Computed properties of Na2HPS4 (P1)

Na2HPS4 was derived from Ag2HPS4 (P1) by replacing Ag by Na.

Method
Our DFT code relaxed the cell in PBEsol, with our DFT code's soft PAW datasets, plane waves to 420 eV, Gaussian smearing of 0.02 eV. That geometry also served for the hybrid HSE06 (our DFT code). A copy was also relaxed with the machine-learned potential PET-MAD-S 1.6.

Computing times, on virtual CPUs of a shared AMD EPYC server
Method | k-points | One run
PBEsol (our DFT code) | 5×5×5 | 53 s on 1 CPU
r2SCAN (our DFT code) | 5×5×5 | 37 s on 1 CPU
TASK (VASP) | 5×5×5 | not given
HSE06 (our DFT code) | 3×3×3 | 36 s on 1 CPU
sX-LDA (VASP) | 3×3×3 | not given
HSE06+BSE (VASP) | 7×7×7 | not given
PET-MAD-S 1.6 | n/a | under 1 s on 1 CPU
One run is the wall time to compute the 8-atom cell from scratch, at fixed geometry with those k-points, plus any analysis of its bands, orbitals and charges, which differs between methods. The time of a method with +BSE in its name includes its semilocal bands and screening, but not the run whose gap it borrows.

An atom moved by 1.1 Å as the cell relaxed, so its bonds may not be those that it was built with. The cell's proportions changed by 126% as it relaxed. The relaxed crystal lies within 0.1 Å of the higher symmetry Cm. In a test of crystals so near a higher symmetry, about one in twenty had stopped over 1 meV per atom short of its minimum. The formation energy's elemental references include orthorhombic P and the S8 molecule.

Structure
{"space_group": "P1 (No. 1)", "abc_angstrom": [5.767, 6.097, 6.457], "angles": [115.47, 113.83, 95.23], "sites": [["H", "1a", 0.5143, 0.185, 0.6667], ["P", "1a", 0.1869, 0.4725, 0.6644], ["S", "1a", 0.4716, 0.7899, 0.0061], ["S", "1a", 0.1283, 0.4467, 0.3214], ["S", "1a", 0.2744, 0.1377, 0.6659], ["S", "1a", 0.8355, 0.4176, 0.665], ["Na", "1a", 0.0202, 0.8976, 0.0992], ["Na", "1a", 0.5852, 0.4663, 0.2322]]}

Properties
Band gap (eV): PBEsol gives 2.37, HSE06 gives 3.57
Formation energy (eV/atom): PBEsol gives −0.669, PET-MAD-S 1.6 gives −0.786
Volume per atom (Å³): PBEsol gives 22.20, PET-MAD-S 1.6 gives 23.01
Mean static permittivity: PBEsol gives 7.2

In PBEsol the gap is direct; the valence edge is mainly S p; the conduction edge is mainly S p and P s. Local-orbital PBEsol in the program CP2K has no result, as its relaxation didn't settle in 14 steps. Excitons were added by the Bethe-Salpeter equation (HSE06+BSE, in VASP), on r2SCAN bands moved rigidly to the gap of HSE06. In tests, such excitons' binding energies lay 10 to 90% above those of published calculations. The ions are held still. In a polar crystal their screening weakens the real binding, at times severalfold if it is well under 1 eV. The equation's k-mesh and limited bands can put its refractive index 5% off, or 10% near the absorption edge. HSE06's gap is often 1 to 3 eV too narrow in a wide-gap crystal, and about 1 eV in a thin film, which puts the excitons too low by as much, and an index up to 15% too high. In HSE06+BSE, the lowest direct exciton's binding energy is 0.94 eV and the mean refractive index at 589 nm is 2.14. The binding energy counts from the smallest direct gap, and that exciton is dark or weak.

Stability
At 0 K, PBEsol finds no imaginary vibration at the zone centre.